Computed properties of Cu3In2GaO6 (P-3m1)

Cu3In2GaO6 was built from Cu3In2AlO6 (P-3m1; itself made from CuInO2 by substitution) by replacing Al by Ga.

How was it computed?
PBEsol: plane-wave DFT (VASP), gave the structure
HSEsol: hybrid DFT (VASP), at the PBEsol geometry
PBEsol+U: plane-wave DFT (Quantum ESPRESSO; U = 6 eV on Cu 3d with atomic projectors), relaxed for itself

Computing times, on virtual CPUs of a shared server
Method | k-points | One run
PBEsol (VASP) | 10×10×2 | not given
PBEsol+U (Quantum ESPRESSO) | 10×10×2 | 5.8 min on 8 CPUs
r2SCAN (GPAW) | 10×10×2 | not given
HSEsol (VASP) | 6×6×1 | not given
One run is the wall time to compute the 12-atom cell from scratch, at fixed geometry with those k-points, plus any analysis of its bands, orbitals and charges, which differs between methods.

Where are the atoms?
data_Cu3In2GaO6
_symmetry_space_group_name_H-M 'P-3m1'
_symmetry_Int_Tables_number 164
_cell_length_a 3.196
_cell_length_b 3.196
_cell_length_c 17.327
_cell_angle_alpha 90
_cell_angle_beta 90
_cell_angle_gamma 120
loop_
_atom_site_label
_atom_site_fract_x
_atom_site_fract_y
_atom_site_fract_z
O1 0 0 0.1056
O2 0.3333 0.6667 0.2348
O3 0.3333 0.6667 0.4462
Ga1 0 0 0.5
Cu1 0 0 0
Cu2 0.3333 0.6667 0.3405
In1 0.6667 0.3333 0.1702

In has 6 O at 2.16 Å; Ga has 6 O at 2.07 Å.

What does the calculation predict?
Property | Method and value
Band gap (eV) | PBEsol gives 0.40, HSEsol gives 1.71, PBEsol+U gives 0.77
Formation energy (eV/atom) | PBEsol gives −1.218
Volume per atom (Å³) | PBEsol gives 12.77, PBEsol+U gives 12.75
Bulk modulus (GPa) | PBEsol gives 141
Harmonic-mean electron mass (m_e) | PBEsol gives 0.473
Shear modulus (GPa) | PBEsol gives 40

In PBEsol the gap is indirect; the valence edge is mainly Cu d; the conduction edge is mainly Cu d, O s and In s.

What is known of its stability?
At 0 K, PBEsol finds no imaginary vibration at the zone centre.